Computed properties of Ag6AlBi (Pmm2)

Ag6AlBi was modelled from Ag6InBi (Pmm2; itself made from Ag3Sn by substitution) by replacing In by Al.

The DFT code relaxed the cell in PBE, with the DFT code's soft PAW datasets, plane waves to 420 eV, Gaussian smearing of 0.1 eV. A copy was also relaxed with the machine-learned potential PET-MAD-S 1.6.

Computing times, on virtual CPUs of a shared Intel Xeon (Granite Rapids) server
Method | k-points | One run
PBE | 8×7×8 | 2.6 min on 2 CPUs
PET-MAD-S 1.6 | n/a | under 1 s on 1 CPU
One run is the wall time to compute the 8-atom cell from scratch, at fixed geometry with those k-points, plus any analysis of its bands, orbitals and charges, which differs between methods.

The density of states is a broadened average over interpolated bands, and can be 20% or more from the value at the Fermi level itself.

Method | Formation energy (eV/atom) | Volume per atom (Å³) | Bulk modulus (GPa) | Density of states at E_F (states/eV per atom)
PBE | 0.012 | 19.27 | n/a | 0.29
PET-MAD-S 1.6 | 0.055 | 18.75 | 84 | n/a

It has no band gap in PBE.

At 0 K, PET-MAD-S 1.6 finds no imaginary vibration in a supercell of 64 atoms.

data_Ag6AlBi
_symmetry_space_group_name_H-M 'Pmm2'
_symmetry_Int_Tables_number 25
_cell_length_a 4.725
_cell_length_b 6.457
_cell_length_c 5.051
_cell_angle_alpha 90
_cell_angle_beta 90
_cell_angle_gamma 90
loop_
_atom_site_label
_atom_site_fract_x
_atom_site_fract_y
_atom_site_fract_z
Ag1 0.5 0 0.6601
Ag2 0 0.5 0.2971
Ag3 0 0.2229 0.8347
Ag4 0.5 0.2253 0.1778
Al1 0 0 0.3281
Bi1 0.5 0.5 0.6898